Tetragonal Ta3Au5 from first principles

Ta3Au5 was built from Ti3Au5 (P4/mmm) by replacing Ti by Ta.

How was it computed?
Structure relaxed by r2SCAN in the program VASP. Also run on that structure: WC (GPAW). Relaxed separately: PBEsol (VASP) and the machine-learned potential SevenNet-0.

Computing times, on virtual CPUs of a shared Intel Xeon server
Method | k-points | One run
r2SCAN (VASP) | 11×11×4 | not given
PBEsol (VASP) | 11×11×4 | not given
WC (GPAW) | 11×11×4 | 2.9 min on 2 CPUs
rSCAN (VASP) | 11×11×4 | not given
SevenNet-0 | n/a | under 1 s on 1 CPU
One run is the wall time to compute the 8-atom cell from scratch, at fixed geometry with those k-points, plus any analysis of its bands, orbitals and charges, which differs between methods.

A machine-learned potential finds that this structure, once disturbed, distorts and gains at least 77 meV per atom. Optical values are for the mean permittivity over polarisations, from direct transitions, broadened by 0.1 eV or more, and lack excitons, local fields and phonons. They have a k-mesh of their own (16×16×6), which can leave them a few per cent off. Free electrons have Gaussian fillings of 0.2 eV here, and an assumed damping of 0.1 eV. In tests on known metals, the reflectance of orange or red light was typically 5 points off, but up to 30 in coloured ones such as copper and gold. In tests on known crystals, the index and extinction at 193 nm were typically 0.1 off, and at times 0.6. The density of states is a broadened average over interpolated bands, and can be 20% or more from the value at the Fermi level itself.

What does the calculation predict?
Property | Method and value
Formation energy (eV/atom) | r2SCAN gives 0.034, PBEsol gives −0.012, SevenNet-0 gives −0.117
Volume per atom (Å³) | r2SCAN gives 17.51, PBEsol gives 17.11, SevenNet-0 gives 17.78
Reflectance at 589 nm (%) | r2SCAN gives 53.2, PBEsol gives 53.2
Refractive index at 589 nm | r2SCAN gives 3.77, PBEsol gives 3.68
Extinction coefficient at 193 nm | r2SCAN gives 2.18, PBEsol gives 2.15
Bulk modulus (GPa) | SevenNet-0 gives 198
Density of states at E_F (states/eV per atom) | r2SCAN gives 0.63, PBEsol gives 0.76, WC gives 0.75

It has no band gap in r2SCAN, and the states at the Fermi level are mainly Ta d and Au d. The force field EAM has no result, as it relaxes the crystal to another structure.

What is known of its stability?
At 0 K, SevenNet-0 finds a vibration that is very soft or unstable. In r2SCAN it is unstable against its elements.

Where are the atoms?
The crystal is tetragonal (P4/mmm). Its primitive cell in POSCAR format:
Ta3Au5
1.0
0 3.4963 0
0 0 3.4963
11.458 0 0
Ta Au
3 5
Direct
0 0 0
0.5 0.5 0.3802
0.5 0.5 0.6198
0 0 0.5
0 0 0.2493
0 0 0.7507
0.5 0.5 0.1247
0.5 0.5 0.8753